Computed properties of PtV2S6 (C2/m)

The starting structure is a calculated one from the Alexandria database (agm002238120).

How was it computed?
Structure relaxed by r2SCAN+D3(BJ) in our DFT code. Relaxed separately: rVV10 (our DFT code).

Computing times, on virtual CPUs of a shared AMD EPYC server
Method | k-points | One run
r2SCAN+D3(BJ) (our DFT code) | 9×9×9 | 2.6 min on 1 CPU
r2SCAN+D3(BJ) (VASP) | 9×9×9 | not given
rVV10 (our DFT code) | 9×9×9 | 2.1 min on 1 CPU
TASK (VASP) | 9×9×9 | not given
r2SCAN+SOC (our DFT code) | 9×9×9 | 2.5 min on 4 CPUs
HSE06+D3(BJ) (our DFT code) | 9×9×9 | 69 s on 16 CPUs
HSE12s (our DFT code) | 9×9×9 | 83 s on 16 CPUs
PBEsol+DMFT (w2dynamics) | 12×12×12 | not given
One run is the wall time to compute the 9-atom cell from scratch, at fixed geometry with those k-points, plus any analysis of its bands, orbitals and charges, which differs between methods. DMFT's k-points and times are for primitive cells, which can have fewer atoms, and one run covers its bands and all the iterations of its loop.

The formation energy's elemental references include the S8 molecule. The density of states is a broadened average over interpolated bands, and can be 20% or more from the value at the Fermi level itself. The k-mesh alone can make changes of about 3% in the density of states, so its trend here is hardly resolved.

What does the calculation predict?
Formation energy (eV/atom): r2SCAN+D3(BJ) gives −0.841, rVV10 gives −0.764
Volume per atom (Å³): r2SCAN+D3(BJ) gives 17.37, rVV10 gives 18.17
Density of states at E_F (states/eV per atom): r2SCAN+D3(BJ) gives 0.17, rVV10 gives 0.19
Highest phonon at Γ (cm⁻¹): rVV10 gives 398

It has no band gap in r2SCAN+D3(BJ), and the states at the Fermi level are mainly V d and S p. It has none in HSE06+D3(BJ) or HSE12s either. Dynamical mean-field theory (PBEsol+DMFT in w2dynamics; U = 4.9 eV and J = 0.64 eV on V d; a static U of 3 eV on S p) describes the paramagnet at 600 K. Such results depend on U and J, and some true Mott insulators stay metals. The paramagnet is a Fermi liquid. It has a mass enhancement of 1.1 and no large unscreened d moment.

What is known of its stability?
At 0 K, rVV10 finds no imaginary vibration at the zone centre.

Where are the atoms?
Monoclinic, C2/m (No. 12), with a = 11.693 Å, b = 3.068 Å, c = 9.625 Å, β = 115.1°
S 4i (0.0126, 0, 0.248), 4i (0.2187, 0, 0.134), 4i (0.3328, 0, 0.455)
V 4i (0.6793, 0, 0.294)
Pt 2a (0, 0, 0)